Relaxed structures: TiFe4In

Biaxial strain was applied to TiFe4In in the (111) plane. Positive strain is tensile. The atoms and the rest of the lattice relaxed, so that the only stress is the imposed one.

TiFe4In (F-43m), spin-polarized, relaxed in LDA (our DFT code) (doubtful):
{"group": "F-43m", "cell": {"a": 6.657}, "sites": [["Fe", "16e", 0.1249, 0.1249, 0.6249], ["In", "4c", 0.25, 0.25, 0.25], ["Ti", "4a", 0, 0, 0]]}

TiFe4In (F-43m), +0.8% biaxial strain in the (111) plane, spin-polarized, relaxed in PBEsol (VASP) (doubtful):
{"group": "R3m", "cell": {"a": 4.806, "c": 11.612}, "sites": [["Fe", "3a", 0, 0, 0.3749], ["Fe", "9b", 0.0001, 0.5001, 0.8749], ["In", "3a", 0, 0, 0.75], ["Ti", "3a", 0, 0, 0.0006]]}

TiFe4In (F-43m), +0.8% biaxial strain in the (111) plane, spin-polarized, relaxed in LDA (our DFT code) (doubtful):
{"group": "R3m", "cell": {"a": 4.744, "c": 11.456}, "sites": [["Fe", "3a", 0, 0, 0.3749], ["Fe", "9b", 0.1667, 0.3335, 0.2081], ["In", "3a", 0, 0, 0.75], ["Ti", "3a", 0, 0, 0.0007]]}

TiFe4In (F-43m), +0.8% biaxial strain in the (111) plane, spin-polarized, relaxed in r2SCAN (our DFT code) (doubtful):
{"group": "R3m", "cell": {"a": 4.929, "c": 11.931}, "sites": [["Fe", "3a", 0, 0, 0.6254], ["Fe", "9b", 0.1674, 0.3348, 0.4583], ["In", "3a", 0, 0, 0.2502], ["Ti", "3a", 0, 0, 0.9995]]}

TiFe4In (F-43m), +1.6% biaxial strain in the (111) plane, spin-polarized, relaxed in PBEsol (VASP) (doubtful):
{"group": "R3m", "cell": {"a": 4.844, "c": 11.548}, "sites": [["Fe", "3a", 0, 0, 0.3747], ["Fe", "9b", 0.0001, 0.5001, 0.8747], ["In", "3a", 0, 0, 0.7499], ["Ti", "3a", 0, 0, 0.0013]]}

TiFe4In (F-43m), +1.6% biaxial strain in the (111) plane, spin-polarized, relaxed in LDA (our DFT code) (doubtful):
{"group": "R3m", "cell": {"a": 4.782, "c": 11.385}, "sites": [["Fe", "3a", 0, 0, 0.3748], ["Fe", "9b", 0.1667, 0.3334, 0.2079], ["In", "3a", 0, 0, 0.75], ["Ti", "3a", 0, 0, 0.0014]]}

TiFe4In (F-43m), +1.6% biaxial strain in the (111) plane, spin-polarized, relaxed in r2SCAN (our DFT code) (doubtful):
{"group": "R3m", "cell": {"a": 4.968, "c": 11.885}, "sites": [["Fe", "3a", 0, 0, 0.3746], ["Fe", "9b", 0.0021, 0.501, 0.8749], ["In", "3a", 0, 0, 0.7496], ["Ti", "3a", 0, 0, 0.0012]]}

TiFe4In (F-43m), +2.4% biaxial strain in the (111) plane, spin-polarized, relaxed in PBEsol (VASP) (doubtful):
{"group": "R3m", "cell": {"a": 4.882, "c": 11.485}, "sites": [["Fe", "3a", 0, 0, 0.3746], ["Fe", "9b", 0.0001, 0.5001, 0.8745], ["In", "3a", 0, 0, 0.7499], ["Ti", "3a", 0, 0, 0.002]]}

TiFe4In (F-43m), +2.4% biaxial strain in the (111) plane, spin-polarized, relaxed in LDA (our DFT code) (doubtful):
{"group": "R3m", "cell": {"a": 4.82, "c": 11.316}, "sites": [["Fe", "3a", 0, 0, 0.3746], ["Fe", "9b", 0.1667, 0.3334, 0.2077], ["In", "3a", 0, 0, 0.75], ["Ti", "3a", 0, 0, 0.0022]]}

TiFe4In (F-43m), +2.4% biaxial strain in the (111) plane, spin-polarized, relaxed in r2SCAN (our DFT code) (doubtful):
{"group": "R3m", "cell": {"a": 5.007, "c": 11.839}, "sites": [["Fe", "3a", 0, 0, 0.3747], ["Fe", "9b", 0.003, 0.5015, 0.8746], ["In", "3a", 0, 0, 0.7495], ["Ti", "3a", 0, 0, 0.0019]]}

TiFe4In (F-43m), +2.4% biaxial strain in the (111) plane, other dimensions held, spin-polarized, relaxed in PBEsol (VASP) (doubtful):
{"group": "R3m", "cell": {"a": 4.882, "c": 11.679}, "sites": [["Fe", "3a", 0, 0, 0.3748], ["Fe", "9b", 0, 0.5, 0.8747], ["In", "3a", 0, 0, 0.7499], ["Ti", "3a", 0, 0, 0.0012]]}

TiFe4In (F-43m), +2.4% biaxial strain in the (111) plane, other dimensions held, spin-polarized, relaxed in LDA (our DFT code) (doubtful):
{"group": "R3m", "cell": {"a": 4.82, "c": 11.529}, "sites": [["Fe", "3a", 0, 0, 0.3748], ["Fe", "9b", 0.1667, 0.3334, 0.208], ["In", "3a", 0, 0, 0.7499], ["Ti", "3a", 0, 0, 0.0013]]}

TiFe4In (F-43m), +2.4% biaxial strain in the (111) plane, other dimensions held, spin-polarized, relaxed in r2SCAN (our DFT code) (doubtful):
{"group": "R3m", "cell": {"a": 5.007, "c": 11.977}, "sites": [["Fe", "3a", 0, 0, 0.3746], ["Fe", "9b", 0.0031, 0.5016, 0.8748], ["In", "3a", 0, 0, 0.7496], ["Ti", "3a", 0, 0, 0.0013]]}
